Computed properties of Nb2WRh3Al6 (Cmmm)

Nb2WRh3Al6 was derived from NbRhAl2 (P4/mmm) by replacing 33.3% of the Nb by W in an ordered pattern.

Method
We optimised the atoms and lattice with plane-wave r2SCAN in our DFT code, keeping the symmetry. For comparison we relaxed it with the hybrid HSE06 (our DFT code) and PBEsol (our DFT code).

Computing times, on virtual CPUs of a shared AMD EPYC server
Method | k-points | One run
r2SCAN (our DFT code) | 8×8×5 | 75 s on 1 CPU
r2SCAN (VASP) | 8×8×5 | not given
PBEsol (our DFT code) | 8×8×5 | 46 s on 1 CPU
MS-PBEl (VASP) | 8×8×5 | not given
revTPSS (VASP) | 8×8×5 | not given
HSE06 (our DFT code) | 8×8×5 | 49 s on 8 CPUs
One run is the wall time to compute the 12-atom cell from scratch, at fixed geometry with those k-points, plus any analysis of its bands, orbitals and charges, which differs between methods.

HSE06 tends to make a metal's bands too wide and its moments too large, so a GGA is often nearer to measurement. The density of states is a broadened average over interpolated bands, and can be 20% or more from the value at the Fermi level itself.

Properties
Property | Method and value
Formation energy (eV/atom) | r2SCAN gives −0.679, HSE06 gives −0.771, PBEsol gives −0.611
Volume per atom (Å³) | r2SCAN gives 14.67, HSE06 gives 14.54, PBEsol gives 14.52
Bulk modulus (GPa) | r2SCAN gives 186, HSE06 gives 190, PBEsol gives 185
Density of states within 0.4 eV of E_F (states/eV per atom) | r2SCAN gives 0.40, HSE06 gives 0.31, PBEsol gives 0.45
Shear modulus (GPa) | r2SCAN gives 90, HSE06 gives 96, PBEsol gives 82

It has no band gap in r2SCAN. It has none in HSE06 either.

Stability
At 0 K, PBEsol finds no imaginary vibration at the zone centre. Its r2SCAN energy of mixing from NbRhAl2 and WRhAl2 in the P4/mmm structure is −6 meV/atom.

Structure
The crystal is orthorhombic (Cmmm). Its primitive cell in POSCAR format:
Nb2WRh3Al6
1.0
2.9198 2.9198 0
-2.9184 5.8383 0
0 0 6.8832
Al W Nb Rh
6 1 2 3
Direct
0.5 0 0.2819
0.8343 0.3314 0.282
0.1657 0.6686 0.282
0.5 0 0.7181
0.8343 0.3314 0.718
0.1657 0.6686 0.718
0 0 0
0.3365 0.3269 0
0.6635 0.6731 0
0 0 0.5
0.3338 0.3325 0.5
0.6662 0.6675 0.5